Er3Co13Al2 (R-3m)

The starting structure is that of Ca3Mg2Ni13 (R-3m), with Ca replaced by Er, Ni replaced by Co, and Mg replaced by Al.

VASP relaxed the atoms and the lattice in PBE, with PBE PAW potentials (Al, Co, Er_3), a 520 eV cutoff, Gaussian smearing of 0.1 eV and 6×6×6 k-points along the computed cell's own vectors. The spins are collinear and spin–orbit coupling is left out, so no moment has an orbital part. An atom's moment is the part within a sphere round it, so the atoms' moments needn't add up to the cell's. In a test, such moments on V to Ni lay typically 0.2 to 0.4 μB from measured ordered moments. In a test, a search of spin orders like the one below ended with antiparallel spins for three in four known antiferromagnets, and with parallel ones for seven in eight ferromagnets.

Computing times, on virtual CPUs of a shared Intel Xeon server
Method | k-points | Work | Runs | Total CPU time
PBE (VASP) | 6×6×6 | 1 cell of 18 atoms, relaxed | 5 | 27 h
A total includes any relaxation, mostly from another method's geometry, and further runs for band edges, spin states, other properties or references, whose cells and meshes can differ.

The 4f electrons of Er are frozen in the core, as in Er³⁺, so no computed moment includes theirs. By Hund's rules the free ion has 9 μB, from spin and orbit together, and a crystal's field can lower that. The PBE formation energy is against the pure elements, each relaxed by the same method, and has no fitted corrections. In a test on known compounds, such values lay typically 0.05 eV per atom from measured enthalpies, and over 0.18 in one case of ten. It doesn't show whether the crystal is stable against other compounds.

Net spin moment of the 18-atom cell, without the 4f electrons of Er: PBE gives 15.92 μB
Formation energy: PBE gives −0.199 eV/atom
Volume: PBE gives 13.66 Å³ per atom

In PBE the state given has antiparallel spins that don't cancel, and no gap or one of under 0.1 eV. Its spins started with sizes of 2.5 μB on Co. The crystal was first relaxed from a start with parallel spins, and two other patterns of signs were then tried at that geometry. The first state is the one given. The nearest other had antiparallel spins that don't cancel, with a net moment of 5.60 μB for this cell, and lay 25 meV per atom of Co above it. An order that wasn't tried may lie lower. The relaxation kept the symmetry of the atoms and their starting spins. Any distortions of under 0.02 Å were then averaged out.

The crystal is trigonal, R-3m (No. 166, hexagonal axes), with a = 4.831 Å, c = 36.485 Å. These and the sites are of the conventional cell, and the computed one has 18 atoms.

Element | Site | Position | Spin moment in PBE, without the 4f electrons of Er (μB)
Al | 6c | 0, 0, 0.4125 | −0.02
Co | 6c | 0, 0, 0.1667 | 1.48
Co | 18h | 0.3336, 0.1668, 0.1117 | 1.32
Co | 6c | 0, 0, 0.2765 | 1.16
Co | 9e | 0, 1/2, 0 | 1.37
Er | 3b | 0, 0, 1/2 | −0.31
Er | 6c | 0, 0, 0.0437 | −0.36